Relaxed structures: Ti5MoC6

Films of Ti5MoC6 with (010) faces were cut to different thicknesses. Each has the bulk's composition, and bare surfaces. Indices refer to the conventional cell of the ordered crystal (C2/m). On the cubic axes of the simpler crystal in which Ti and Mo aren't told apart, (010) is of the type {110}. The in-plane lattice was held at the bulk's, and all atoms relaxed.

Ti5MoC6 (C2/m), relaxed in r2SCAN (VASP):
{"group": "C2/m", "cell": {"a": 5.302, "b": 9.188, "c": 5.303, "beta": 109.44}, "sites": [["C", "4i", 0.2497, 0, 0.7501], ["C", "8j", 0.2497, 0.167, 0.2507], ["Mo", "2d", 0, 0.5, 0.5], ["Ti", "2a", 0, 0, 0], ["Ti", "4g", 0, 0.3319, 0], ["Ti", "4h", 0, 0.1666, 0.5]]}

The (010) surface of Ti5MoC6 (C2/m), 4.6 Å film, relaxed in r2SCAN (VASP):
12
Lattice="5.3028 0.001 0 -1.7655 4.9991 0 0 0 16.0603" pbc="T T F"
C 3.528 1.24 6.499
C 0.009 3.76 6.499
Ti 0 0 6.629
Ti 1.769 2.5 6.629
Mo 2.651 0.001 8.03
C 0.877 1.255 8.03
Ti -0.883 2.5 8.03
C 2.66 3.745 8.03
Ti 0 0 9.431
Ti 1.769 2.5 9.431
C 3.528 1.24 9.561
C 0.009 3.76 9.561

The (010) surface of Ti5MoC6 (C2/m), 4.6 Å film, relaxed in PBEsol (GPAW):
12
Lattice="5.2622 0.0001 0 -1.7528 4.9597 0 0 0 16.0603" pbc="T T F"
C 3.502 1.231 6.506
C 0.007 3.728 6.506
Ti 0 0 6.634
Ti 1.755 2.48 6.634
Mo 2.631 0 8.03
C 0.871 1.244 8.03
Ti -0.876 2.48 8.03
C 2.638 3.715 8.03
Ti 0 0 9.426
Ti 1.755 2.48 9.426
C 3.502 1.231 9.554
C 0.007 3.728 9.554

The (010) surface of Ti5MoC6 (C2/m), 9.1 Å film, relaxed in r2SCAN (VASP):
24
Lattice="5.3028 0.001 0 -1.7655 4.9991 0 0 0 20.6152" pbc="T T F"
C 3.528 1.24 6.524
C 0.009 3.761 6.524
Ti 0 0 6.631
Ti 1.769 2.5 6.633
Mo 2.651 0.001 7.862
C 0.877 1.255 7.952
Ti -0.883 2.5 7.982
C 2.66 3.745 7.952
Ti 0 0 9.588
C 3.535 1.26 9.579
Ti 1.769 2.5 9.6
C 0.002 3.74 9.579
Ti 2.651 0.001 11.015
C 0.885 1.24 11.036
Ti -0.883 2.5 11.027
C 2.652 3.76 11.036
Ti 0 0 12.633
C 3.543 1.245 12.663
C -0.006 3.755 12.663
Mo 1.769 2.5 12.754
Ti 2.651 0.001 13.982
Ti -0.883 2.5 13.984
C 0.892 1.261 14.092
C 2.646 3.739 14.092

The (010) surface of Ti5MoC6 (C2/m), 9.1 Å film, relaxed in PBEsol (GPAW):
24
Lattice="5.2622 0.0001 0 -1.7528 4.9597 0 0 0 20.6152" pbc="T T F"
C 3.502 1.228 6.531
C 0.008 3.732 6.531
Ti 0 0 6.653
Ti 1.755 2.48 6.653
Mo 2.631 0 7.928
C 0.87 1.246 7.985
Ti -0.876 2.48 8.011
C 2.64 3.713 7.985
Ti 0 0 9.581
C 3.507 1.246 9.564
Ti 1.755 2.48 9.586
C 0.002 3.713 9.564
Ti 2.631 0 11.029
Ti -0.876 2.48 11.034
C 0.879 1.234 11.051
C 2.631 3.726 11.051
Ti 0 0 12.604
C 3.516 1.233 12.63
C -0.007 3.726 12.63
Mo 1.755 2.48 12.687
Ti 2.631 0 13.962
Ti -0.876 2.48 13.962
C 0.884 1.252 14.084
C 2.625 3.708 14.084

The (010) surface of Ti5MoC6 (C2/m), 13.7 Å film, relaxed in r2SCAN (VASP):
36
Lattice="5.3028 0.001 0 -1.7655 4.9991 0 0 0 25.17" pbc="T T F"
C 3.532 1.237 6.502
C 0.005 3.763 6.502
Ti 0 0 6.626
Ti 1.769 2.5 6.62
Mo 2.651 0.001 7.846
C 0.878 1.258 7.944
C 2.66 3.742 7.944
Ti -0.883 2.5 7.977
C 3.537 1.26 9.549
C 0 3.74 9.549
Ti 0 0 9.578
Ti 1.769 2.5 9.564
Ti 2.651 0.001 11.037
C 0.889 1.246 11.045
Ti -0.883 2.5 11.045
C 2.648 3.754 11.045
Ti 0 0 12.585
C 3.536 1.251 12.585
Mo 1.769 2.5 12.585
C 0.001 3.749 12.585
Ti 2.651 0.001 14.133
C 0.889 1.246 14.125
Ti -0.883 2.5 14.125
C 2.648 3.754 14.125
Ti 0 0 15.592
C 3.537 1.26 15.621
Ti 1.769 2.5 15.606
C 0 3.74 15.621
C 0.878 1.258 17.226
Ti -0.883 2.5 17.193
C 2.66 3.742 17.226
Mo 2.651 0.001 17.325
Ti 0 0 18.544
Ti 1.769 2.5 18.55
C 3.532 1.237 18.668
C 0.005 3.763 18.668

The (010) surface of Ti5MoC6 (C2/m), 13.7 Å film, relaxed in PBEsol (GPAW):
36
Lattice="5.2622 0.0001 0 -1.7528 4.9597 0 0 0 25.17" pbc="T T F"
C 3.507 1.229 6.535
C 0.003 3.731 6.535
Ti 0 0 6.662
Ti 1.755 2.48 6.657
Mo 2.631 0 7.912
C 0.87 1.248 7.987
Ti -0.876 2.48 8.011
C 2.639 3.712 7.987
Ti 0 0 9.591
C 3.508 1.246 9.562
Ti 1.755 2.48 9.579
C 0.002 3.714 9.562
Ti 2.631 0 11.053
C 0.882 1.237 11.059
Ti -0.876 2.48 11.057
C 2.628 3.723 11.059
Ti 0 0 12.585
C 3.511 1.24 12.585
Mo 1.755 2.48 12.585
C -0.001 3.72 12.585
Ti 2.631 0 14.117
C 0.882 1.237 14.111
Ti -0.876 2.48 14.113
C 2.628 3.723 14.111
Ti 0 0 15.579
C 3.508 1.246 15.608
Ti 1.755 2.48 15.591
C 0.002 3.714 15.608
C 0.87 1.248 17.183
Ti -0.876 2.48 17.159
C 2.639 3.712 17.183
Mo 2.631 0 17.258
Ti 0 0 18.508
Ti 1.755 2.48 18.513
C 3.507 1.229 18.635
C 0.003 3.731 18.635
